Relaxed structures: GaAl4As2Sb3

In GaAl4As2Sb3, one Ga atom in 5 was replaced by Zn, Ge or Cd. All runs used one cell of 50 atoms, in which the atoms and the lattice relaxed.

GaAl4As2Sb3 (I-4m2), relaxed in r2SCAN:
{"group": "I-4m2", "cell": {"a": 4.228, "c": 29.883}, "sites": [["Al", "4e", 0, 0, 0.0906], ["Al", "4e", 0, 0, 0.3032], ["As", "4f", 0, 0.5, 0.0456], ["Ga", "2b", 0, 0, 0.5], ["Sb", "2c", 0, 0.5, 0.25], ["Sb", "4f", 0, 0.5, 0.6437]]}

Zn substituting for Ga in GaAl4As2Sb3 (I-4m2), 1 in 5, relaxed in r2SCAN:
{"group": "I-4", "cell": {"a": 9.445, "c": 29.892}, "sites": [["Al", "4f", 0, 0.5, 0.1599], ["Al", "4f", 0, 0.5, 0.5537], ["Al", "8g", 0.0972, 0.7999, 0.6603], ["Al", "8g", 0.1001, 0.7997, 0.4466], ["Al", "8g", 0.1012, 0.8005, 0.0536], ["Al", "8g", 0.1022, 0.7985, 0.8395], ["As", "4e", 0, 0, 0.2046], ["As", "8g", 0.1004, 0.299, 0.7052], ["As", "8g", 0.1016, 0.3004, 0.2954], ["Ga", "8g", 0.0998, 0.8008, 0.2508], ["Sb", "2a", 0, 0, 0], ["Sb", "4e", 0, 0, 0.3939], ["Sb", "8g", 0.0993, 0.2997, 0.1063], ["Sb", "8g", 0.0995, 0.3005, 0.893], ["Sb", "8g", 0.1001, 0.3002, 0.5], ["Zn", "2d", 0, 0.5, 0.75]]}

Zn substituting for Ga in GaAl4As2Sb3 (I-4m2), 1 in 5, relaxed in PBEsol:
{"group": "I-4", "cell": {"a": 9.419, "c": 29.815}, "sites": [["Al", "4f", 0, 0.5, 0.16], ["Al", "4f", 0, 0.5, 0.5537], ["Al", "8g", 0.097, 0.7999, 0.6604], ["Al", "8g", 0.1001, 0.7997, 0.4466], ["Al", "8g", 0.1013, 0.8006, 0.0536], ["Al", "8g", 0.1023, 0.7984, 0.8394], ["As", "4e", 0, 0, 0.2046], ["As", "8g", 0.1, 0.2999, 0.7056], ["As", "8g", 0.1016, 0.3003, 0.2953], ["Ga", "8g", 0.0997, 0.8008, 0.2508], ["Sb", "2a", 0, 0, 0], ["Sb", "4e", 0, 0, 0.3938], ["Sb", "8g", 0.0993, 0.2996, 0.1063], ["Sb", "8g", 0.0995, 0.3005, 0.8929], ["Sb", "8g", 0.1001, 0.3003, 0.5], ["Zn", "2d", 0, 0.5, 0.75]]}

Zn substituting for Ga in GaAl4As2Sb3 (I-4m2), 1 in 5, relaxed in HSE06:
{"group": "I-4", "cell": {"a": 9.44, "c": 29.918}, "sites": [["Al", "4f", 0, 0.5, 0.1596], ["Al", "4f", 0, 0.5, 0.5536], ["Al", "8g", 0.0971, 0.8001, 0.6599], ["Al", "8g", 0.1001, 0.7997, 0.4467], ["Al", "8g", 0.1013, 0.8005, 0.0535], ["Al", "8g", 0.1024, 0.7987, 0.8399], ["As", "4e", 0, 0, 0.2043], ["As", "8g", 0.1007, 0.2984, 0.7048], ["As", "8g", 0.1017, 0.3004, 0.2957], ["Ga", "8g", 0.0995, 0.8007, 0.2508], ["Sb", "2a", 0, 0, 0], ["Sb", "4e", 0, 0, 0.3942], ["Sb", "8g", 0.0991, 0.2998, 0.106], ["Sb", "8g", 0.0995, 0.3005, 0.8933], ["Sb", "8g", 0.1001, 0.3002, 0.5], ["Zn", "2d", 0, 0.5, 0.75]]}

Ge substituting for Ga in GaAl4As2Sb3 (I-4m2), 1 in 5, relaxed in r2SCAN:
{"group": "I-4", "cell": {"a": 9.487, "c": 29.806}, "sites": [["Al", "4f", 0, 0.5, 0.1594], ["Al", "4f", 0, 0.5, 0.5531], ["Al", "8g", 0.0999, 0.8009, 0.8406], ["Al", "8g", 0.1003, 0.8002, 0.0533], ["Al", "8g", 0.1004, 0.8001, 0.4468], ["Al", "8g", 0.1009, 0.8005, 0.6594], ["As", "4e", 0, 0, 0.2046], ["As", "8g", 0.1014, 0.3012, 0.2956], ["As", "8g", 0.1028, 0.2941, 0.7038], ["Ga", "8g", 0.0965, 0.7989, 0.2498], ["Ge", "2d", 0, 0.5, 0.75], ["Sb", "2a", 0, 0, 0], ["Sb", "4e", 0, 0, 0.3937], ["Sb", "8g", 0.0997, 0.3004, 0.8936], ["Sb", "8g", 0.0999, 0.3001, 0.1062], ["Sb", "8g", 0.0999, 0.2999, 0.4999]]}

Ge substituting for Ga in GaAl4As2Sb3 (I-4m2), 1 in 5, relaxed in PBEsol:
{"group": "I-4", "cell": {"a": 9.464, "c": 29.715}, "sites": [["Al", "4f", 0, 0.5, 0.1595], ["Al", "4f", 0, 0.5, 0.553], ["Al", "8g", 0.0995, 0.8009, 0.8405], ["Al", "8g", 0.1, 0.8001, 0.0533], ["Al", "8g", 0.1004, 0.8003, 0.4467], ["Al", "8g", 0.1011, 0.8003, 0.6595], ["As", "4e", 0, 0, 0.2048], ["As", "8g", 0.1012, 0.3011, 0.2955], ["As", "8g", 0.1024, 0.2951, 0.7041], ["Ga", "8g", 0.0968, 0.7989, 0.2498], ["Ge", "2d", 0, 0.5, 0.75], ["Sb", "2a", 0, 0, 0], ["Sb", "4e", 0, 0, 0.3935], ["Sb", "8g", 0.0997, 0.3004, 0.8937], ["Sb", "8g", 0.0999, 0.2998, 0.4998], ["Sb", "8g", 0.1001, 0.3, 0.1064]]}

Ge substituting for Ga in GaAl4As2Sb3 (I-4m2), 1 in 5, relaxed in HSE06:
{"group": "I-4", "cell": {"a": 9.479, "c": 29.836}, "sites": [["Al", "4e", 0, 0, 0.091], ["Al", "4e", 0, 0, 0.303], ["Al", "8g", 0.0999, 0.3009, 0.5911], ["Al", "8g", 0.1003, 0.3001, 0.8031], ["Al", "8g", 0.1004, 0.3001, 0.197], ["Al", "8g", 0.1008, 0.3008, 0.409], ["As", "4f", 0, 0.5, 0.5457], ["As", "8g", 0.1011, 0.8009, 0.0458], ["As", "8g", 0.1025, 0.7945, 0.4536], ["Ga", "8g", 0.097, 0.299, 0.9998], ["Ge", "2b", 0, 0, 0.5], ["Sb", "2d", 0, 0.5, 0.75], ["Sb", "4f", 0, 0.5, 0.144], ["Sb", "8g", 0.0998, 0.8004, 0.6439], ["Sb", "8g", 0.0999, 0.8001, 0.856], ["Sb", "8g", 0.0999, 0.8, 0.2499]]}

Cd substituting for Ga in GaAl4As2Sb3 (I-4m2), 1 in 5, relaxed in r2SCAN:
{"group": "I-4", "cell": {"a": 9.476, "c": 29.936}, "sites": [["Al", "4f", 0, 0.5, 0.1597], ["Al", "4f", 0, 0.5, 0.5536], ["Al", "8g", 0.0979, 0.8021, 0.6595], ["Al", "8g", 0.1007, 0.7992, 0.447], ["Al", "8g", 0.1025, 0.8009, 0.0534], ["Al", "8g", 0.1033, 0.8006, 0.8403], ["As", "4e", 0, 0, 0.2044], ["As", "8g", 0.1037, 0.3017, 0.2956], ["As", "8g", 0.1061, 0.2873, 0.7027], ["Cd", "2d", 0, 0.5, 0.75], ["Ga", "8g", 0.0952, 0.7996, 0.2507], ["Sb", "2a", 0, 0, 0], ["Sb", "4e", 0, 0, 0.395], ["Sb", "8g", 0.0977, 0.3003, 0.1056], ["Sb", "8g", 0.099, 0.301, 0.893], ["Sb", "8g", 0.1001, 0.3005, 0.5]]}

Cd substituting for Ga in GaAl4As2Sb3 (I-4m2), 1 in 5, relaxed in PBEsol:
{"group": "I-4", "cell": {"a": 9.449, "c": 29.857}, "sites": [["Al", "4f", 0, 0.5, 0.1597], ["Al", "4f", 0, 0.5, 0.5536], ["Al", "8g", 0.0979, 0.8021, 0.6595], ["Al", "8g", 0.1008, 0.7992, 0.4469], ["Al", "8g", 0.1027, 0.801, 0.0534], ["Al", "8g", 0.1033, 0.8005, 0.8402], ["As", "4e", 0, 0, 0.2045], ["As", "8g", 0.1038, 0.3017, 0.2955], ["As", "8g", 0.1055, 0.2883, 0.7031], ["Cd", "2d", 0, 0.5, 0.75], ["Ga", "8g", 0.0951, 0.7997, 0.2507], ["Sb", "2a", 0, 0, 0], ["Sb", "4e", 0, 0, 0.3949], ["Sb", "8g", 0.0976, 0.3002, 0.1056], ["Sb", "8g", 0.099, 0.3011, 0.8929], ["Sb", "8g", 0.1, 0.3005, 0.5]]}

Cd substituting for Ga in GaAl4As2Sb3 (I-4m2), 1 in 5, relaxed in HSE06:
{"group": "I-4", "cell": {"a": 9.465, "c": 29.985}, "sites": [["Al", "4f", 0, 0.5, 0.1594], ["Al", "4f", 0, 0.5, 0.5536], ["Al", "8g", 0.0977, 0.8022, 0.6591], ["Al", "8g", 0.1008, 0.7991, 0.4471], ["Al", "8g", 0.1025, 0.8008, 0.0532], ["Al", "8g", 0.1034, 0.8007, 0.8407], ["As", "4e", 0, 0, 0.2042], ["As", "8g", 0.1036, 0.3016, 0.2958], ["As", "8g", 0.1059, 0.2878, 0.7024], ["Cd", "2d", 0, 0.5, 0.75], ["Ga", "8g", 0.0956, 0.7997, 0.2507], ["Sb", "2a", 0, 0, 0], ["Sb", "4e", 0, 0, 0.3953], ["Sb", "8g", 0.0976, 0.3003, 0.1053], ["Sb", "8g", 0.0992, 0.3009, 0.8933], ["Sb", "8g", 0.1, 0.3005, 0.5001]]}
